Relaxed structures: PdMoP2

One point defect at a time was put into PdMoP2: P vacancy; Pd-on-Mo antisite; P interstitial. The perfect cell has 32 atoms. Its lattice was held, and the atoms relaxed.

A neutral P vacancy in PdMoP2 (P63/mmc), 32-atom cell, relaxed in r2SCAN (VASP):
{"group": "P3m1", "cell": {"a": 6.847, "c": 11.881}, "sites": [["Mo", "1b", "1/3", "2/3", 0.2496], ["Mo", "1b", "1/3", "2/3", 0.7541], ["Mo", "3d", 0.3312, 0.1656, 0.7514], ["Mo", "3d", 0.3327, 0.1663, 0.2509], ["P", "1a", 0, 0, 0.3636], ["P", "1c", "2/3", "1/3", 0.6283], ["P", "1c", "2/3", "1/3", 0.8693], ["P", "3d", 0.165, 0.33, 0.877], ["P", "3d", 0.1676, 0.3351, 0.6284], ["P", "3d", 0.5018, 0.0037, 0.1264], ["P", "3d", 0.503, 0.006, 0.3719], ["Pd", "1b", "1/3", "2/3", 0.0031], ["Pd", "1b", "1/3", "2/3", 0.4965], ["Pd", "3d", 0.3319, 0.1659, 0.4993], ["Pd", "3d", 0.3403, 0.1702, 0.9978]]}

A neutral P vacancy in PdMoP2 (P63/mmc), 32-atom cell, relaxed in PBEsol (VASP):
{"group": "P3m1", "cell": {"a": 6.8, "c": 11.77}, "sites": [["Mo", "1b", "1/3", "2/3", 0.2491], ["Mo", "1b", "1/3", "2/3", 0.7533], ["Mo", "3d", 0.3311, 0.1656, 0.2502], ["Mo", "3d", 0.333, 0.1665, 0.7514], ["P", "1a", 0, 0, 0.3665], ["P", "1c", "2/3", "1/3", 0.6263], ["P", "1c", "2/3", "1/3", 0.874], ["P", "3d", 0.1652, 0.3304, 0.8773], ["P", "3d", 0.1675, 0.3351, 0.6272], ["P", "3d", 0.5018, 0.0036, 0.1247], ["P", "3d", 0.503, 0.006, 0.3723], ["Pd", "1b", "1/3", "2/3", 0.0022], ["Pd", "1b", "1/3", "2/3", 0.497], ["Pd", "3d", 0.3307, 0.1653, 0.4997], ["Pd", "3d", 0.333, 0.1665, 0.9991]]}

A neutral Pd-on-Mo antisite in PdMoP2 (P63/mmc), 32-atom cell, relaxed in r2SCAN (VASP):
{"group": "Amm2", "cell": {"a": 11.881, "b": 6.847, "c": 11.86}, "sites": [["Mo", "2a", 0, 0, 0.0056], ["Mo", "2a", 0, 0, 0.5005], ["Mo", "2b", 0.5, 0, 0.5035], ["Mo", "4d", 0, 0.2446, 0.2514], ["Mo", "4e", 0.5, 0.2444, 0.2445], ["P", "4c", 0.1166, 0, 0.8363], ["P", "4c", 0.1264, 0, 0.3357], ["P", "4c", 0.3646, 0, 0.1736], ["P", "4c", 0.3775, 0, 0.6673], ["P", "8f", 0.1235, 0.2491, 0.5849], ["P", "8f", 0.3851, 0.244, 0.9179], ["Pd", "2b", 0.5, 0, 0.0241], ["Pd", "4c", 0.2487, 0, 0.9971], ["Pd", "4c", 0.2508, 0, 0.4997], ["Pd", "8f", 0.2479, 0.2395, 0.7554]]}

A neutral Pd-on-Mo antisite in PdMoP2 (P63/mmc), 32-atom cell, relaxed in PBEsol (VASP):
{"group": "Amm2", "cell": {"a": 11.77, "b": 6.8, "c": 11.778}, "sites": [["Mo", "2a", 0, 0, 0.0088], ["Mo", "2a", 0, 0, 0.5006], ["Mo", "2b", 0.5, 0, 0.5035], ["Mo", "4d", 0, 0.2413, 0.2498], ["Mo", "4e", 0.5, 0.2412, 0.243], ["P", "4c", 0.1135, 0, 0.8366], ["P", "4c", 0.1285, 0, 0.3355], ["P", "4c", 0.3597, 0, 0.1735], ["P", "4c", 0.3768, 0, 0.6674], ["P", "8f", 0.1267, 0.2483, 0.5847], ["P", "8f", 0.3858, 0.2416, 0.9176], ["Pd", "2b", 0.5, 0, 0.0272], ["Pd", "4c", 0.2482, 0, 0.994], ["Pd", "4c", 0.2522, 0, 0.4988], ["Pd", "8f", 0.2478, 0.235, 0.7577]]}

A neutral P interstitial in PdMoP2 (P63/mmc), 32-atom cell, relaxed in r2SCAN (VASP):
{"group": "P-6m2", "cell": {"a": 6.847, "c": 11.881}, "sites": [["Mo", "1a", 0, 0, 0], ["Mo", "1b", 0, 0, 0.5], ["Mo", "3j", 0.5232, 0.0464, 0], ["Mo", "3k", 0.5035, 0.007, 0.5], ["P", "1c", "1/3", "2/3", 0], ["P", "2h", "1/3", "2/3", 0.3861], ["P", "2i", "2/3", "1/3", 0.1452], ["P", "6n", 0.1655, 0.3311, 0.1221], ["P", "6n", 0.3318, 0.1659, 0.3771], ["Pd", "2g", 0, 0, 0.252], ["Pd", "6n", 0.0162, 0.5081, 0.2574]]}

A neutral P interstitial in PdMoP2 (P63/mmc), 32-atom cell, relaxed in PBEsol (VASP):
{"group": "P-6m2", "cell": {"a": 6.8, "c": 11.77}, "sites": [["Mo", "1a", 0, 0, 0], ["Mo", "1b", 0, 0, 0.5], ["Mo", "3j", 0.5242, 0.0483, 0], ["Mo", "3k", 0.5053, 0.0107, 0.5], ["P", "1c", "1/3", "2/3", 0], ["P", "2h", "1/3", "2/3", 0.3878], ["P", "2i", "2/3", "1/3", 0.1484], ["P", "6n", 0.1659, 0.3317, 0.1227], ["P", "6n", 0.3317, 0.1659, 0.3748], ["Pd", "2g", 0, 0, 0.251], ["Pd", "6n", 0.0203, 0.5101, 0.2568]]}
